Computed properties of CaTlGaN2 (Cm)

This crystal was modelled from CaTlInN2 (Cm; itself made from CaIn2N2 by substitution) by replacing In by Ga.

We optimised the atoms and lattice with plane-wave PBEsol in VASP, keeping the symmetry. We then ran the hybrid HSE06@PBE (GPAW) on the result. For comparison we relaxed it with the machine-learned potential PET-OMat-S.

Computing times, on virtual CPUs of a shared server
Method | k-points | One run
PBEsol (VASP) | 9×9×4 | not given
SCAN (VASP) | 9×9×4 | not given
HSE06@PBE (GPAW) | 5×5×2 | 82 s on 2 CPUs
PET-OMat-S | n/a | under 1 s on 1 CPU
One run is the wall time to compute the 5-atom cell from scratch, at fixed geometry with those k-points, plus any analysis of its bands, orbitals and charges, which differs between methods.

A machine-learned potential finds that this structure, once disturbed, distorts and gains at least 105 meV per atom. The HSE06@PBE k-mesh misses a band edge, which was reached by a step of 0.42 eV along the PBEsol bands. Spin-orbit coupling is left out of the properties listed below, though the crystal holds Tl. In PBEsol, the valence edge lies off the points of symmetry and was only roughly located, which at times puts the hole mass 10% or more off.

{"space_group": "Cm (No. 8)", "abc_angstrom": [5.786, 3.309, 7.864], "angles": [90, 102.17, 90], "sites": [["N", "2a", 0.4003, 0, 0.7276], ["N", "2a", 0.6164, 0, 0.3226], ["Ca", "2a", 0.9968, 0, 0.4886], ["Ga", "2a", 0.7566, 0, 0.82], ["Tl", "2a", 0.2299, 0, 0.1412]]}

Ca has 6 N at 2.30 to 2.67 Å; Tl has 3 N at 2.37 to 2.39 Å; Ga has 3 N at 2.04 to 2.05 Å.

Property | Method and value
Band gap (eV) | PBEsol gives 0.58, HSE06@PBE gives 1.06
Formation energy (eV/atom) | PBEsol gives −0.299, PET-OMat-S gives −0.200
Volume per atom (Å³) | PBEsol gives 14.72, PET-OMat-S gives 15.62
Harmonic-mean electron mass (m_e) | PBEsol gives 0.119
Harmonic-mean hole mass (m_e) | PBEsol gives 0.43

In PBEsol the gap is indirect; the valence edge is mainly N p and Tl s; the conduction edge is mainly N s and Ga s.

At 0 K, PET-OMat-S finds it unstable, with imaginary vibration at the zone centre (down to 40i cm⁻¹).